Relaxed structures: Ti2NbMo3

In Ti2NbMo3, one Mo atom in 12 (next to 6 Mo, 4 Nb and 4 Ti) was replaced by Cr, Fe or Hf. All runs used one cell of 24 atoms, in which the atoms and the lattice relaxed.

Ti2NbMo3 (C2), relaxed in r2SCAN:
{"group": "C2", "cell": {"a": 4.383, "b": 13.823, "c": 3.206, "beta": 90.01}, "sites": [["Mo", "2a", 0, 0.0019, 0], ["Mo", "2b", 0, 0.1597, 0.5], ["Mo", "2b", 0, 0.8407, 0.5], ["Nb", "2a", 0, 0.3261, 0], ["Ti", "2a", 0, 0.6719, 0], ["Ti", "2b", 0, 0.4997, 0.5]]}

Ti2NbMo3 (C2), relaxed in PBEsol:
{"group": "C2", "cell": {"a": 4.363, "b": 13.687, "c": 3.17, "beta": 90.02}, "sites": [["Mo", "2a", 0, 0.0017, 0], ["Mo", "2b", 0, 0.1605, 0.5], ["Mo", "2b", 0, 0.8399, 0.5], ["Nb", "2a", 0, 0.3268, 0], ["Ti", "2a", 0, 0.6714, 0], ["Ti", "2b", 0, 0.4996, 0.5]]}

Ti2NbMo3 (C2), relaxed in r2SCAN+rVV10:
{"group": "C2", "cell": {"a": 4.373, "b": 13.783, "c": 3.197, "beta": 90.02}, "sites": [["Mo", "2a", 0, 0.0019, 0], ["Mo", "2b", 0, 0.1598, 0.5], ["Mo", "2b", 0, 0.8406, 0.5], ["Nb", "2a", 0, 0.3262, 0], ["Ti", "2a", 0, 0.6718, 0], ["Ti", "2b", 0, 0.4997, 0.5]]}

Ti2NbMo3 (started in C2), relaxed in HSE06:
{"group": "Amm2", "cell": {"a": 3.199, "b": 4.342, "c": 13.826}, "sites": [["Mo", "2a", 0, 0, 0.1586], ["Mo", "2a", 0, 0, 0.8411], ["Mo", "2b", 0.5, 0, 0.9979], ["Nb", "2b", 0.5, 0, 0.6747], ["Ti", "2a", 0, 0, 0.5004], ["Ti", "2b", 0.5, 0, 0.3272]]}

Cr substituting for Mo (next to 6 Mo, 4 Nb and 4 Ti) in Ti2NbMo3 (C2), 1 in 12, relaxed in r2SCAN:
24
Lattice="-6.3819 4.3642 0 -6.3862 -4.3705 0 3.1909 -2.1821 6.8942" pbc="T T T"
Ti -7.981 -2.188 0.005
Ti -4.794 -2.199 0.016
Ti -7.979 2.18 0.007
Ti -4.782 2.195 0.016
Cr -4.79 -4.37 2.164
Mo -7.99 -0.004 2.199
Mo -4.788 -0.002 2.198
Mo -1.586 0 2.199
Nb -9.592 -2.163 2.396
Nb -6.371 -2.212 2.396
Nb -3.208 -2.211 2.395
Nb -6.368 2.206 2.395
Ti -6.369 -4.372 4.506
Ti -3.212 -4.367 4.506
Ti -6.386 -0.003 4.519
Ti -3.19 -0.002 4.519
Mo -7.981 -2.188 4.695
Mo -4.79 -2.189 4.691
Mo -1.597 -2.184 4.688
Mo -4.786 2.185 4.691
Mo -9.562 -2.188 6.893
Mo -6.4 -2.188 6.893
Mo -3.195 -2.186 6.872
Mo 0.001 -2.183 6.872

Cr substituting for Mo (next to 6 Mo, 4 Nb and 4 Ti) in Ti2NbMo3 (C2), 1 in 12, relaxed in PBEsol:
24
Lattice="-6.3108 4.3426 0 -6.3154 -4.3493 0 3.1554 -2.1713 6.8282" pbc="T T T"
Ti -7.892 -2.177 0.006
Ti -4.739 -2.19 0.017
Mo -12.611 -0.006 0
Mo -9.484 -0.006 0
Ti -7.89 2.169 0.008
Ti -4.73 2.185 0.017
Cr -4.737 -4.348 2.15
Mo -7.9 -0.005 2.188
Mo -4.735 -0.002 2.188
Mo -1.569 0 2.188
Nb -9.484 -2.154 2.364
Nb -6.301 -2.201 2.364
Nb -3.172 -2.199 2.363
Nb -6.298 2.194 2.363
Ti -6.3 -4.351 4.47
Ti -3.174 -4.346 4.47
Ti -6.315 -0.003 4.484
Ti -3.155 -0.002 4.484
Mo -7.892 -2.177 4.637
Mo -4.737 -2.18 4.635
Mo -1.579 -2.174 4.632
Mo -4.732 2.175 4.635
Mo -3.159 -2.176 6.81
Mo 0.001 -2.172 6.81

Cr substituting for Mo (next to 6 Mo, 4 Nb and 4 Ti) in Ti2NbMo3 (C2), 1 in 12, relaxed in r2SCAN+rVV10:
24
Lattice="-6.3657 4.3529 0 -6.3708 -4.3602 0 3.1829 -2.1765 6.8739" pbc="T T T"
Ti -7.962 -2.183 0.005
Ti -4.782 -2.194 0.015
Mo -12.721 -0.007 -0.001
Mo -9.568 -0.006 -0.001
Ti -7.959 2.174 0.007
Ti -4.77 2.189 0.015
Cr -4.779 -4.359 2.16
Mo -7.969 -0.005 2.194
Mo -4.776 -0.003 2.193
Mo -1.583 0 2.194
Nb -9.568 -2.158 2.388
Nb -6.355 -2.208 2.388
Nb -3.201 -2.206 2.386
Nb -6.352 2.201 2.386
Ti -6.353 -4.362 4.494
Ti -3.204 -4.357 4.494
Ti -6.37 -0.003 4.507
Ti -3.182 -0.002 4.507
Mo -7.962 -2.183 4.679
Mo -4.779 -2.185 4.675
Mo -1.593 -2.179 4.673
Mo -4.774 2.179 4.675
Mo -3.187 -2.181 6.852
Mo 0.001 -2.178 6.852

Cr substituting for Mo (next to 6 Mo, 4 Nb and 4 Ti) in Ti2NbMo3 (C2), 1 in 12, relaxed in HSE06:
24
Lattice="-6.3698 4.3187 0 -6.3757 -4.3273 0 3.1849 -2.1594 6.9013" pbc="T T T"
Ti -7.967 -2.167 0.005
Ti -4.788 -2.174 0.01
Mo -12.73 -0.008 0.003
Mo -9.575 -0.007 0.003
Ti -7.964 2.156 0.008
Ti -4.771 2.167 0.01
Cr -4.783 -4.326 2.175
Mo -7.974 -0.005 2.191
Mo -4.78 -0.003 2.189
Mo -1.586 -0.001 2.191
Nb -6.356 -2.197 2.41
Nb -3.208 -2.196 2.407
Nb -9.579 -2.137 2.41
Nb -6.351 2.19 2.407
Ti -6.353 -4.33 4.496
Ti -3.212 -4.322 4.496
Ti -6.375 -0.003 4.508
Ti -3.184 -0.004 4.508
Mo -7.967 -2.167 4.716
Mo -4.781 -2.166 4.707
Mo -1.595 -2.163 4.703
Mo -4.778 2.159 4.707
Mo -3.19 -2.164 6.876
Mo 0.001 -2.161 6.876

Fe substituting for Mo (next to 6 Mo, 4 Nb and 4 Ti) in Ti2NbMo3 (C2), 1 in 12, relaxed in r2SCAN:
24
Lattice="-6.3585 4.381 0 -6.3547 -4.3757 0 3.1792 -2.1905 6.8756" pbc="T T T"
Ti -7.945 -2.186 0.002
Ti -4.776 -2.199 0.012
Mo -12.702 0.005 0.005
Mo -9.546 0.004 0.005
Ti -7.947 2.193 0.002
Ti -4.759 2.203 0.012
Fe -4.766 -4.376 2.235
Mo -7.966 0.004 2.198
Mo -4.767 0.002 2.184
Mo -1.569 0 2.198
Nb -9.546 -2.157 2.386
Nb -6.343 -2.215 2.386
Nb -3.193 -2.216 2.385
Nb -6.342 2.22 2.385
Ti -6.321 -4.374 4.494
Ti -3.21 -4.379 4.494
Ti -6.365 0.002 4.498
Ti -3.17 0.002 4.498
Mo -7.945 -2.186 4.676
Mo -4.767 -2.187 4.665
Mo -1.588 -2.188 4.655
Mo -4.768 2.191 4.665
Mo -3.181 -2.188 6.857
Mo 0.005 -2.189 6.857

Fe substituting for Mo (next to 6 Mo, 4 Nb and 4 Ti) in Ti2NbMo3 (C2), 1 in 12, relaxed in PBEsol:
24
Lattice="-6.2877 4.356 0 -6.2899 -4.3592 0 3.1439 -2.178 6.8038" pbc="T T T"
Ti -7.862 -2.181 0.004
Ti -4.725 -2.194 0.016
Mo -12.565 -0.002 0.004
Mo -9.446 -0.003 0.004
Ti -7.86 2.177 0.004
Ti -4.708 2.192 0.016
Fe -4.718 -4.359 2.209
Mo -7.881 -0.002 2.189
Mo -4.717 -0.001 2.177
Mo -1.553 -0.001 2.189
Nb -9.445 -2.154 2.35
Nb -6.278 -2.208 2.35
Nb -3.159 -2.206 2.349
Nb -6.274 2.203 2.349
Ti -6.26 -4.358 4.457
Ti -3.175 -4.36 4.457
Ti -6.295 -0.003 4.462
Ti -3.138 0.001 4.462
Mo -7.862 -2.181 4.612
Mo -4.717 -2.182 4.604
Mo -1.573 -2.179 4.596
Mo -4.716 2.179 4.604
Mo -3.149 -2.181 6.788
Mo 0.004 -2.178 6.788

Fe substituting for Mo (next to 6 Mo, 4 Nb and 4 Ti) in Ti2NbMo3 (C2), 1 in 12, relaxed in r2SCAN+rVV10:
24
Lattice="-6.3425 4.3713 0 -6.3381 -4.365 0 3.1712 -2.1857 6.8547" pbc="T T T"
Ti -7.924 -2.18 0.002
Ti -4.763 -2.194 0.013
Mo -12.669 0.006 0.006
Mo -9.522 0.005 0.006
Ti -7.926 2.188 0.001
Ti -4.747 2.198 0.013
Fe -4.753 -4.366 2.229
Mo -7.946 0.004 2.193
Mo -4.755 0.002 2.179
Mo -1.565 0 2.193
Nb -9.522 -2.151 2.378
Nb -6.327 -2.209 2.378
Nb -3.185 -2.211 2.376
Nb -6.326 2.216 2.376
Ti -6.305 -4.363 4.481
Ti -3.201 -4.369 4.481
Ti -6.348 0.002 4.486
Ti -3.162 0.002 4.486
Mo -4.755 -2.182 4.649
Mo -1.584 -2.183 4.639
Mo -4.755 2.187 4.649
Mo -7.924 -2.18 4.66
Mo -3.173 -2.182 6.837
Mo 0.005 -2.184 6.837

Fe substituting for Mo (next to 6 Mo, 4 Nb and 4 Ti) in Ti2NbMo3 (C2), 1 in 12, relaxed in HSE06:
24
Lattice="-6.3513 4.3468 0 -6.3441 -4.3365 0 3.1757 -2.1734 6.8736" pbc="T T T"
Ti -4.773 -2.17 0.004
Mo -12.687 0.008 0.008
Mo -9.53 0.01 0.008
Ti -7.936 2.177 0.001
Ti -4.749 2.178 0.004
Mo -7.955 0.007 2.186
Mo -4.761 0.004 2.171
Mo -1.566 0.001 2.186
Fe -4.757 -4.338 2.263
Nb -6.333 -2.193 2.396
Nb -3.19 -2.195 2.396
Nb -9.533 -2.136 2.396
Nb -6.331 2.203 2.396
Ti -6.303 -4.334 4.476
Ti -3.212 -4.341 4.476
Ti -6.356 0.005 4.483
Ti -3.165 0.002 4.483
Mo -7.933 -2.164 4.692
Mo -4.761 -2.162 4.672
Mo -1.585 -2.17 4.665
Mo -4.76 2.17 4.672
Ti -4.757 -4.338 6.873
Mo -3.175 -2.167 6.851
Mo 0.004 -2.172 6.851

Hf substituting for Mo (next to 6 Mo, 4 Nb and 4 Ti) in Ti2NbMo3 (C2), 1 in 12, relaxed in r2SCAN:
24
Lattice="-6.4359 4.4135 0 -6.4431 -4.4239 0 3.2179 -2.2067 6.9319" pbc="T T T"
Ti -4.827 -2.225 0.027
Ti -8.048 2.203 0.012
Ti -4.832 2.217 0.027
Hf -4.833 -4.423 2.154
Mo -8.048 -0.008 2.213
Mo -4.83 -0.004 2.228
Mo -1.612 0 2.213
Nb -6.472 -2.152 2.419
Nb -3.189 -2.147 2.428
Nb -6.47 2.139 2.428
Nb -3.187 2.144 2.419
Ti -3.171 -4.419 4.576
Ti -6.435 -0.001 4.578
Ti -3.224 -0.007 4.578
Ti -0.053 -0.002 4.576
Mo -8.051 -2.216 4.698
Mo -4.83 -2.211 4.716
Mo -1.612 -2.211 4.741
Mo -4.829 2.203 4.716
Mo -6.406 -2.216 6.821
Mo -3.253 2.208 6.821
Ti -4.833 -4.423 6.923
Mo -3.209 -2.213 6.9
Mo -0.014 -2.209 6.9

Hf substituting for Mo (next to 6 Mo, 4 Nb and 4 Ti) in Ti2NbMo3 (C2), 1 in 12, relaxed in PBEsol:
24
Lattice="-6.3733 4.3838 0 -6.3781 -4.3908 0 3.1867 -2.1919 6.8659" pbc="T T T"
Ti -4.779 -2.209 0.023
Ti -7.968 2.189 0.012
Ti -4.785 2.204 0.023
Hf -4.784 -4.39 2.15
Mo -7.966 -0.006 2.201
Mo -4.782 -0.003 2.216
Mo -1.598 0 2.201
Nb -6.405 -2.141 2.385
Nb -3.158 -2.138 2.393
Nb -6.405 2.132 2.393
Nb -3.158 2.135 2.385
Ti -3.139 -4.387 4.542
Ti -6.371 0 4.54
Ti -3.193 -0.005 4.54
Ti -0.051 -0.002 4.542
Mo -7.971 -2.198 4.645
Mo -4.779 -2.193 4.662
Mo -1.595 -2.195 4.68
Mo -4.784 2.188 4.662
Mo -6.342 -2.199 6.765
Mo -3.177 -2.196 6.837
Mo -0.013 -2.193 6.837
Mo -3.222 2.193 6.765
Ti -4.784 -4.39 6.859

Hf substituting for Mo (next to 6 Mo, 4 Nb and 4 Ti) in Ti2NbMo3 (C2), 1 in 12, relaxed in r2SCAN+rVV10:
24
Lattice="-6.419 4.4021 0 -6.426 -4.4122 0 3.2095 -2.2011 6.9116" pbc="T T T"
Ti -4.814 -2.219 0.027
Ti -8.026 2.197 0.012
Ti -4.819 2.212 0.027
Hf -4.82 -4.411 2.151
Mo -8.027 -0.008 2.208
Mo -4.817 -0.004 2.223
Mo -1.607 0 2.208
Nb -6.454 -2.148 2.41
Nb -3.181 -2.143 2.419
Nb -6.452 2.136 2.419
Nb -3.18 2.141 2.41
Ti -3.163 -4.408 4.564
Ti -6.418 -0.001 4.565
Ti -3.215 -0.007 4.565
Ti -0.051 -0.002 4.564
Mo -8.03 -2.21 4.684
Mo -4.816 -2.205 4.7
Mo -1.607 -2.205 4.724
Mo -4.817 2.198 4.7
Mo -6.39 -2.21 6.804
Mo -3.244 2.202 6.804
Ti -4.82 -4.411 6.903
Mo -3.201 -2.207 6.88
Mo -0.014 -2.203 6.88

Hf substituting for Mo (next to 6 Mo, 4 Nb and 4 Ti) in Ti2NbMo3 (C2), 1 in 12, relaxed in HSE06:
24
Lattice="-6.4262 4.3714 0 -6.4317 -4.3793 0 3.2131 -2.1857 6.9469" pbc="T T T"
Ti -4.819 -2.197 0.03
Ti -8.035 2.183 0.015
Ti -4.825 2.191 0.03
Hf -4.824 -4.378 2.13
Mo -8.03 -0.006 2.211
Mo -4.822 -0.003 2.225
Mo -1.614 0 2.211
Nb -6.465 -2.121 2.437
Nb -3.178 2.115 2.437
Nb -3.18 -2.116 2.452
Nb -6.464 2.11 2.452
Ti -3.165 -4.378 4.574
Ti -6.425 0 4.581
Ti -3.219 -0.006 4.581
Ti -0.052 0 4.574
Mo -8.038 -2.193 4.713
Mo -4.824 -2.185 4.739
Mo -4.819 2.179 4.739
Mo -1.609 -2.189 4.766
Mo -6.396 -2.192 6.822
Mo -3.247 2.186 6.822
Ti -4.824 -4.378 6.936
Mo -3.204 -2.191 6.916
Mo -0.014 -2.187 6.916
